Computed properties of Al3B5Sb8 (Imm2)

This crystal was derived from Al3B5N8 (Imm2; itself made from BN by substitution) by replacing N by Sb.

Structure relaxed by rev-vdW-DF2 in the program VASP.

Computing times, on virtual CPUs of a shared server
Method | k-points | One run
rev-vdW-DF2 (VASP) | 8×8×8 | 5 min on 16 CPUs
One run is the wall time to compute the 16-atom cell from scratch, at fixed geometry with those k-points, plus any analysis of its bands, orbitals and charges, which differs between methods.

An atom moved by 1.2 Å as the cell relaxed, so its bonds may not be those that it was built with. The cell's proportions changed by 27% as it relaxed. A machine-learned potential finds that this structure, once disturbed, distorts and gains at least 228 meV per atom. The density of states is a broadened average over interpolated bands, and can be 20% or more from the value at the Fermi level itself.

The crystal is orthorhombic (Imm2). Its primitive cell in extended XYZ format, in Å:
16
Lattice="-3.9944 0 0 0 0 -6.7983 1.9972 -14.4825 -3.3992" pbc="T T T"
B -1.997 0 -5.631
B -1.997 -10.71 -3.187
B 0 -3.773 -6.586
B 0 -7.805 -2.776
B -1.997 -6.677 -6.175
Sb 0 -10.082 -9.012
Sb 0 0 -4.766
Sb -1.997 -11.468 -5.267
Sb -1.997 0 -0.899
Sb 0 -3.015 -1.867
Sb -1.997 -6.882 -1.822
Sb -1.997 -4.4 -5.613
Sb 0 -7.6 -5.221
Al 0 -10.082 -6.266
Al 0 0 -2.294
Al -1.997 -4.4 -2.867

Property | rev-vdW-DF2
Formation energy (eV/atom) | 0.594
Volume per atom (Å³) | 24.58
Density of states within 0.4 eV of E_F (states/eV per atom) | 0.26

It has no band gap in rev-vdW-DF2, and the states at the Fermi level are mainly Sb p and B p.

In rev-vdW-DF2 it is unstable against its elements.